Relaxed structures: Ca4Ag2InGa

In Ca4Ag2InGa, one Ga atom in 4 was replaced by Si, Zn or Hg. All runs used one cell of 32 atoms, in which the atoms and the lattice relaxed.

Ca4Ag2InGa (R-3m), relaxed in PBEsol:
{"group": "R-3m", "cell": {"a": 5.198, "c": 25.459}, "sites": [["Ag", "6c", 0, 0, 0.2526], ["Ca", "6c", 0, 0, 0.128], ["Ca", "6c", 0, 0, 0.3783], ["Ga", "3b", 0, 0, 0.5], ["In", "3a", 0, 0, 0]]}

Ca4Ag2InGa (R-3m), relaxed in HSE06:
{"group": "R-3m", "cell": {"a": 5.315, "c": 26.033}, "sites": [["Ag", "6c", 0, 0, 0.2527], ["Ca", "6c", 0, 0, 0.1279], ["Ca", "6c", 0, 0, 0.3782], ["Ga", "3b", 0, 0, 0.5], ["In", "3a", 0, 0, 0]]}

Ca4Ag2InGa (R-3m), relaxed in HSE12s:
{"group": "R-3m", "cell": {"a": 5.335, "c": 26.127}, "sites": [["Ag", "6c", 0, 0, 0.2527], ["Ca", "6c", 0, 0, 0.1279], ["Ca", "6c", 0, 0, 0.3782], ["Ga", "3b", 0, 0, 0.5], ["In", "3a", 0, 0, 0]]}

Si substituting for Ga in Ca4Ag2InGa (R-3m), 1 in 4, relaxed in r2SCAN:
{"group": "R-3m", "cell": {"a": 10.503, "c": 25.727}, "sites": [["Ag", "6c", 0, 0, 0.2528], ["Ag", "18h", 0.0074, 0.5037, 0.7449], ["Ca", "6c", 0, 0, 0.1286], ["Ca", "6c", 0, 0, 0.3806], ["Ca", "18h", 0.0013, 0.5007, 0.3787], ["Ca", "18h", 0.0054, 0.5027, 0.1288], ["Ga", "9d", 0, 0.5, 0.5], ["In", "3a", 0, 0, 0], ["In", "9e", 0, 0.5, 0], ["Si", "3b", 0, 0, 0.5]]}

Si substituting for Ga in Ca4Ag2InGa (R-3m), 1 in 4, relaxed in PBEsol:
{"group": "R-3m", "cell": {"a": 10.38, "c": 25.42}, "sites": [["Ag", "6c", 0, 0, 0.2474], ["Ag", "18h", 0.006, 0.503, 0.2456], ["Ca", "6c", 0, 0, 0.1196], ["Ca", "6c", 0, 0, 0.3715], ["Ca", "18h", 0.0013, 0.5007, 0.8785], ["Ca", "18h", 0.0054, 0.5027, 0.6286], ["Ga", "9e", 0, 0.5, 0], ["In", "3b", 0, 0, 0.5], ["In", "9d", 0, 0.5, 0.5], ["Si", "3a", 0, 0, 0]]}

Si substituting for Ga in Ca4Ag2InGa (R-3m), 1 in 4, relaxed in HSE06:
{"group": "R-3m", "cell": {"a": 10.607, "c": 25.977}, "sites": [["Ag", "6c", 0, 0, 0.2474], ["Ag", "18h", 0.0088, 0.5044, 0.2448], ["Ca", "6c", 0, 0, 0.1191], ["Ca", "6c", 0, 0, 0.3716], ["Ca", "18h", 0.0015, 0.5007, 0.8784], ["Ca", "18h", 0.0065, 0.5033, 0.6287], ["Ga", "9e", 0, 0.5, 0], ["In", "3b", 0, 0, 0.5], ["In", "9d", 0, 0.5, 0.5], ["Si", "3a", 0, 0, 0]]}

Zn substituting for Ga in Ca4Ag2InGa (R-3m), 1 in 4, relaxed in r2SCAN:
{"group": "R-3m", "cell": {"a": 10.522, "c": 25.752}, "sites": [["Ag", "6c", 0, 0, 0.2469], ["Ag", "18h", 0.0012, 0.5006, 0.7525], ["Ca", "6c", 0, 0, 0.1223], ["Ca", "6c", 0, 0, 0.3722], ["Ca", "18h", 0.0007, 0.5004, 0.1217], ["Ca", "18h", 0.0029, 0.5015, 0.3721], ["Ga", "9e", 0, 0.5, 0], ["In", "3b", 0, 0, 0.5], ["In", "9d", 0, 0.5, 0.5], ["Zn", "3a", 0, 0, 0]]}

Zn substituting for Ga in Ca4Ag2InGa (R-3m), 1 in 4, relaxed in PBEsol:
{"group": "R-3m", "cell": {"a": 10.399, "c": 25.452}, "sites": [["Ag", "6c", 0, 0, 0.2473], ["Ag", "18h", 0, 0.5, 0.7525], ["Ca", "6c", 0, 0, 0.1222], ["Ca", "6c", 0, 0, 0.3723], ["Ca", "18h", 0.0006, 0.5003, 0.1218], ["Ca", "18h", 0.002, 0.501, 0.3722], ["Ga", "9e", 0, 0.5, 0], ["In", "3b", 0, 0, 0.5], ["In", "9d", 0, 0.5, 0.5], ["Zn", "3a", 0, 0, 0]]}

Zn substituting for Ga in Ca4Ag2InGa (R-3m), 1 in 4, relaxed in HSE06:
{"group": "R-3m", "cell": {"a": 10.639, "c": 26.037}, "sites": [["Ag", "6c", 0, 0, 0.2472], ["Ag", "18h", 0.0014, 0.5007, 0.7522], ["Ca", "6c", 0, 0, 0.1232], ["Ca", "6c", 0, 0, 0.3727], ["Ca", "18h", 0.0012, 0.5006, 0.122], ["Ca", "18h", 0.0045, 0.5023, 0.3725], ["Ga", "9e", 0, 0.5, 0], ["In", "3b", 0, 0, 0.5], ["In", "9d", 0, 0.5, 0.5], ["Zn", "3a", 0, 0, 0]]}

Hg substituting for Ga in Ca4Ag2InGa (R-3m), 1 in 4, relaxed in r2SCAN:
{"group": "R-3m", "cell": {"a": 10.539, "c": 25.794}, "sites": [["Ag", "6c", 0, 0, 0.2471], ["Ag", "18h", 0, 0.5, 0.7528], ["Ca", "6c", 0, 0, 0.1232], ["Ca", "6c", 0, 0, 0.3724], ["Ca", "18h", 0.0009, 0.5005, 0.1217], ["Ca", "18h", 0.005, 0.5025, 0.3723], ["Ga", "9e", 0, 0.5, 0], ["Hg", "3a", 0, 0, 0], ["In", "3b", 0, 0, 0.5], ["In", "9d", 0, 0.5, 0.5]]}

Hg substituting for Ga in Ca4Ag2InGa (R-3m), 1 in 4, relaxed in PBEsol:
{"group": "R-3m", "cell": {"a": 10.417, "c": 25.498}, "sites": [["Ag", "6c", 0, 0, 0.2474], ["Ag", "18h", 0.0007, 0.5004, 0.2472], ["Ca", "6c", 0, 0, 0.1231], ["Ca", "6c", 0, 0, 0.3725], ["Ca", "18h", 0.0008, 0.5004, 0.1219], ["Ca", "18h", 0.0041, 0.502, 0.3724], ["Ga", "9e", 0, 0.5, 0], ["Hg", "3a", 0, 0, 0], ["In", "3b", 0, 0, 0.5], ["In", "9d", 0, 0.5, 0.5]]}

Hg substituting for Ga in Ca4Ag2InGa (R-3m), 1 in 4, relaxed in HSE06:
{"group": "R-3m", "cell": {"a": 10.653, "c": 26.071}, "sites": [["Ag", "6c", 0, 0, 0.2473], ["Ag", "18h", 0, 0.5, 0.7526], ["Ca", "6c", 0, 0, 0.1238], ["Ca", "6c", 0, 0, 0.3728], ["Ca", "18h", 0.0012, 0.5006, 0.122], ["Ca", "18h", 0.0057, 0.5028, 0.3726], ["Ga", "9e", 0, 0.5, 0], ["Hg", "3a", 0, 0, 0], ["In", "3b", 0, 0, 0.5], ["In", "9d", 0, 0.5, 0.5]]}

Hg substituting for Ga in Ca4Ag2InGa (R-3m), 1 in 4, relaxed in HSE12s:
{"group": "R-3m", "cell": {"a": 10.692, "c": 26.168}, "sites": [["Ag", "6c", 0, 0, 0.2473], ["Ag", "18h", 0.0001, 0.5, 0.7526], ["Ca", "6c", 0, 0, 0.1238], ["Ca", "6c", 0, 0, 0.3729], ["Ca", "18h", 0.0013, 0.5006, 0.122], ["Ca", "18h", 0.0057, 0.5028, 0.3727], ["Ga", "9e", 0, 0.5, 0], ["Hg", "3a", 0, 0, 0], ["In", "3b", 0, 0, 0.5], ["In", "9d", 0, 0.5, 0.5]]}
